Relaxed structures: Pb5Sn2S5Se2

Biaxial strain was applied to Pb5Sn2S5Se2 in the (10-10) plane. Positive strain is tensile. The atoms and the rest of the lattice relaxed, so that the only stress is the imposed one.

Pb5Sn2S5Se2 (R3m), -1.5% biaxial strain in the (10-10) plane, relaxed in PBE (VASP):
{"group": "Cm", "cell": {"a": 7.472, "b": 4.195, "c": 24.135, "beta": 96.51}, "sites": [["Pb", "2a", 0.0743, 0.5, 0.7139], ["Pb", "2a", 0.1437, 0, 0.43], ["Pb", "2a", 0.2151, 0.5, 0.1462], ["Pb", "2a", 0.3585, 0.5, 0.5719], ["Pb", "2a", 0.4291, 0, 0.288], ["S", "2a", 0.07, 0, 0.2171], ["S", "2a", 0.2119, 0, 0.6435], ["S", "2a", 0.2842, 0.5, 0.3592], ["S", "2a", 0.4257, 0.5, 0.7858], ["S", "2a", 0.4982, 0, 0.5014], ["Se", "2a", 0.1405, 0.5, 0.9248], ["Se", "2a", 0.3547, 0, 0.0694], ["Sn", "2a", 0.0026, 0, 0.9969], ["Sn", "2a", 0.2915, 0, 0.8518]]}

Pb5Sn2S5Se2 (R3m), +1.5% biaxial strain in the (10-10) plane, relaxed in PBE (VASP):
{"group": "Cm", "cell": {"a": 7.282, "b": 4.322, "c": 24.805, "beta": 95.03}, "sites": [["Pb", "2a", 0.0691, 0.5, 0.7139], ["Pb", "2a", 0.1433, 0, 0.43], ["Pb", "2a", 0.2164, 0.5, 0.1463], ["Pb", "2a", 0.3566, 0.5, 0.572], ["Pb", "2a", 0.4299, 0, 0.2881], ["S", "2a", 0.0016, 0.5, 0.5012], ["S", "2a", 0.0738, 0, 0.217], ["S", "2a", 0.2158, 0, 0.6433], ["S", "2a", 0.2875, 0.5, 0.359], ["S", "2a", 0.4303, 0.5, 0.7856], ["Se", "2a", 0.1423, 0.5, 0.9249], ["Se", "2a", 0.3576, 0, 0.0694], ["Sn", "2a", 0.2788, 0, 0.852], ["Sn", "2a", 0.4971, 0.5, 0.9973]]}

Pb5Sn2S5Se2 (R3m), +3% biaxial strain in the (10-10) plane, relaxed in PBE (VASP):
{"group": "Cm", "cell": {"a": 7.224, "b": 4.386, "c": 25.144, "beta": 94.35}, "sites": [["Pb", "2a", 0.0717, 0.5, 0.7188], ["Pb", "2a", 0.146, 0, 0.4346], ["Pb", "2a", 0.2199, 0.5, 0.1509], ["Pb", "2a", 0.3593, 0.5, 0.5767], ["Pb", "2a", 0.4329, 0, 0.2926], ["S", "2a", 0.0717, 0, 0.2122], ["S", "2a", 0.213, 0, 0.6385], ["S", "2a", 0.2858, 0.5, 0.3543], ["S", "2a", 0.4259, 0.5, 0.7807], ["S", "2a", 0.4996, 0, 0.4964], ["Se", "2a", 0.1378, 0.5, 0.9208], ["Se", "2a", 0.354, 0, 0.0653], ["Sn", "2a", 0.0004, 0, 0.0015], ["Sn", "2a", 0.2821, 0, 0.8566]]}

Pb5Sn2S5Se2 (R3m), +3% biaxial strain in the (10-10) plane, other dimensions held, relaxed in PBE (VASP):
{"group": "Cm", "cell": {"a": 7.376, "b": 4.386, "c": 25.196, "beta": 95.6}, "sites": [["Pb", "2a", 0.0687, 0.5, 0.7068], ["Pb", "2a", 0.1402, 0, 0.4228], ["Pb", "2a", 0.2836, 0, 0.8485], ["Pb", "2a", 0.3536, 0.5, 0.5648], ["Pb", "2a", 0.4309, 0, 0.2806], ["S", "2a", 0.07, 0, 0.2199], ["S", "2a", 0.2106, 0, 0.6464], ["S", "2a", 0.2818, 0.5, 0.3622], ["S", "2a", 0.4266, 0.5, 0.7884], ["S", "2a", 0.4953, 0, 0.5043], ["Se", "2a", 0.145, 0.5, 0.9351], ["Se", "2a", 0.3614, 0, 0.0797], ["Sn", "2a", 0.0059, 0, 0.9978], ["Sn", "2a", 0.2264, 0.5, 0.1428]]}
